Relaxed structures: Fe3Co3Pt2Ni2

In Fe3Co3Pt2Ni2, one Pt atom in 6 (14-fold site) was replaced by Cu, Pd or Ir. All runs used one cell of 30 atoms, in which the atoms and the lattice relaxed.

Fe3Co3Pt2Ni2 (Pm), spin-polarized, relaxed in PBEsol:
{"group": "Pm", "cell": {"a": 6.391, "b": 2.725, "c": 6.764, "beta": 94.6}, "sites": [["Co", "1b", 0.3051, 0.5, 0.9019], ["Co", "1b", 0.5014, 0.5, 0.4638], ["Co", "1b", 0.94, 0.5, 0.6828], ["Fe", "1a", 0.2318, 0, 0.6064], ["Fe", "1a", 0.3651, 0, 0.1957], ["Fe", "1a", 0.7974, 0, 0.4008], ["Ni", "1b", 0.0958, 0.5, 0.3379], ["Ni", "1b", 0.661, 0.5, 0.1154], ["Pt", "1a", 0.6114, 0, 0.78], ["Pt", "1a", 0.9911, 0, 0.0153]]}

Cu substituting for Pt (14-fold site) in Fe3Co3Pt2Ni2 (Pm), 1 in 6, spin-polarized, relaxed in PBEsol:
30
Lattice="0.3435 0 6.3303 6.8148 0 0.3417 0 8.1053 0" pbc="T T T"
Ni 4.605 1.317 0.803
Ni 4.574 4.053 0.825
Ni 4.605 6.789 0.803
Fe 2.766 0 1.592
Fe 2.786 2.692 1.588
Fe 2.786 5.413 1.588
Co 0.768 1.323 1.959
Co 0.786 4.053 1.955
Co 0.768 6.782 1.959
Fe 5.619 0 2.587
Fe 5.614 2.696 2.604
Fe 5.614 5.409 2.604
Co 3.817 1.349 3.336
Co 3.817 6.756 3.336
Co 3.806 4.053 3.36
Pt 1.685 2.692 3.933
Pt 1.685 5.413 3.933
Pt 1.678 0 3.979
Ni 6.231 1.33 4.539
Ni 6.239 4.053 4.518
Ni 6.231 6.775 4.539
Fe 4.285 0 5.234
Fe 4.335 2.694 5.249
Fe 4.335 5.411 5.249
Co 2.478 4.053 6.044
Co 2.482 1.364 6.059
Co 2.482 6.741 6.059
Cu 7.084 0 6.599
Pt 7.074 2.669 6.627
Pt 7.074 5.436 6.627

Pd substituting for Pt (14-fold site) in Fe3Co3Pt2Ni2 (Pm), 1 in 6, spin-polarized, relaxed in PBEsol:
30
Lattice="0.2719 0 6.3773 6.7606 0 0.2706 0 8.1748 0" pbc="T T T"
Ni 4.508 1.359 0.795
Ni 4.503 4.087 0.793
Ni 4.508 6.816 0.795
Fe 2.717 0 1.575
Fe 2.726 2.724 1.583
Fe 2.726 5.451 1.583
Co 0.745 1.363 1.971
Co 0.747 4.087 1.971
Co 0.745 6.811 1.971
Fe 5.535 2.724 2.545
Fe 5.535 5.451 2.545
Fe 5.537 0 2.554
Co 3.758 1.362 3.345
Co 3.756 4.087 3.349
Co 3.758 6.813 3.345
Pt 1.647 0 3.957
Pt 1.648 2.722 3.959
Pt 1.648 5.453 3.959
Ni 6.157 1.37 4.455
Ni 6.159 4.087 4.455
Ni 6.157 6.805 4.455
Fe 4.264 0 5.249
Fe 4.274 2.722 5.252
Fe 4.274 5.452 5.252
Co 2.408 1.371 6.073
Co 2.402 4.087 6.076
Co 2.408 6.804 6.073
Pd 6.928 0 6.578
Pt 6.929 2.722 6.589
Pt 6.929 5.453 6.589

Ir substituting for Pt (14-fold site) in Fe3Co3Pt2Ni2 (Pm), 1 in 6, spin-polarized, relaxed in PBEsol:
30
Lattice="0.2786 0 6.3779 6.7677 0 0.2773 0 8.1591 0" pbc="T T T"
Ni 4.52 1.335 0.759
Ni 4.518 4.08 0.78
Ni 4.52 6.824 0.759
Fe 2.725 0 1.587
Fe 2.735 2.718 1.584
Fe 2.735 5.441 1.584
Co 0.747 1.355 1.988
Co 0.751 4.08 1.975
Co 0.747 6.804 1.988
Fe 5.555 0 2.54
Fe 5.545 2.711 2.551
Fe 5.545 5.449 2.551
Co 3.764 1.36 3.325
Co 3.773 4.08 3.334
Co 3.764 6.799 3.325
Pt 1.655 0 3.983
Pt 1.662 2.725 3.963
Pt 1.662 5.434 3.963
Ni 6.164 1.336 4.493
Ni 6.17 4.08 4.471
Ni 6.164 6.824 4.493
Fe 4.238 0 5.222
Fe 4.268 2.721 5.237
Fe 4.268 5.438 5.237
Co 2.396 1.36 6.094
Co 2.399 4.08 6.094
Co 2.396 6.799 6.094
Ir 6.987 0 6.635
Pt 6.945 2.701 6.602
Pt 6.945 5.458 6.602
